Relaxed structures: LiFeH4

In LiFeH4, every Li atom was replaced by Na or Ag. Each began in the structure of LiFeH4, and the atoms and the lattice relaxed within its symmetry.

LiFeH4 (Cmmm), spin-polarized, unstable to distortion according to a learned potential, relaxed in rev-vdW-DF2 (VASP):
{"group": "Cmmm", "cell": {"a": 5.659, "b": 6.267, "c": 2.523}, "sites": [["Fe", "2b", 0, 0.5, 0], ["H", "4g", 0.2214, 0, 0], ["H", "4j", 0, 0.3261, 0.5], ["Li", "2d", 0, 0, 0.5]]}
